Relaxed structures: La4N3H3

Films of La4N3H3 with (100) faces were cut to different thicknesses. Each has the bulk's composition, and bare surfaces. Indices refer to the conventional cell of the ordered crystal (P2/m). The in-plane lattice was held at the bulk's, and all atoms relaxed.

La4N3H3 (P2/m), relaxed in PBEsol (Quantum ESPRESSO):
{"group": "P2/m", "cell": {"a": 5.971, "b": 4.0, "c": 7.005, "beta": 91.9}, "sites": [["H", "1a", 0, 0, 0], ["H", "2n", 0.3152, 0.5, 0.1605], ["La", "2m", 0.2388, 0, 0.3629], ["La", "2n", 0.2424, 0.5, 0.8062], ["N", "1f", 0, 0.5, 0.5], ["N", "2m", 0.3714, 0, 0.6818]]}

The (100) surface of La4N3H3 (P2/m), 6.0 Å film, relaxed in PBEsol (Quantum ESPRESSO):
10
Lattice="4.0001 0 0 0 7.0047 0 0 0 17.4514" pbc="T T F"
N 0 2.157 6.661
H 2 5.691 6.96
La 2 1.194 7.281
La 0 4.231 7.326
N 2 3.302 8.726
H 0 6.805 8.726
La 0 2.373 10.126
La 2 5.411 10.17
H 2 0.914 10.491
N 0 4.448 10.79

The (100) surface of La4N3H3 (P2/m), 12.0 Å film, relaxed in PBEsol (Quantum ESPRESSO):
20
Lattice="4.0001 0 0 0 7.0047 0 0 0 23.4389" pbc="T T F"
N 0 2.07 6.523
La 2 1.099 7.146
H 2 5.594 7.388
La 0 4.01 7.455
N 2 3.036 8.696
H 0 6.936 8.818
La 2 5.374 10.028
La 0 2.131 10.275
N 0 4.442 10.793
H 2 0.771 10.881
N 0 1.963 12.646
H 2 5.633 12.558
La 0 4.273 13.164
La 2 1.03 13.411
H 0 6.473 14.621
N 2 3.369 14.742
La 0 2.395 15.984
H 2 0.81 16.051
La 2 5.306 16.293
N 0 4.334 16.916

The (100) surface of La4N3H3 (P2/m), 18.0 Å film, relaxed in PBEsol (Quantum ESPRESSO):
30
Lattice="4.0001 0 0 0 7.0047 0 0 0 29.4263" pbc="T T F"
N 0 2.045 6.55
La 2 1.076 7.171
H 2 5.578 7.406
La 0 4.007 7.452
N 2 3.048 8.703
H 0 6.865 8.824
La 2 5.313 10.089
La 0 2.098 10.236
H 2 0.728 10.83
N 0 4.393 10.863
N 0 1.857 12.551
H 2 5.509 12.825
La 0 4.076 13.245
La 2 0.968 13.342
N 2 3.102 14.713
H 0 6.605 14.713
La 2 5.237 16.084
La 0 2.128 16.181
H 2 0.695 16.601
N 0 4.347 16.875
N 0 1.811 18.563
H 2 5.477 18.596
La 0 4.106 19.19
La 2 0.892 19.337
H 0 6.344 20.603
N 2 3.157 20.723
H 2 0.627 22.02
La 0 2.197 21.975
La 2 5.128 22.255
N 0 4.16 22.877
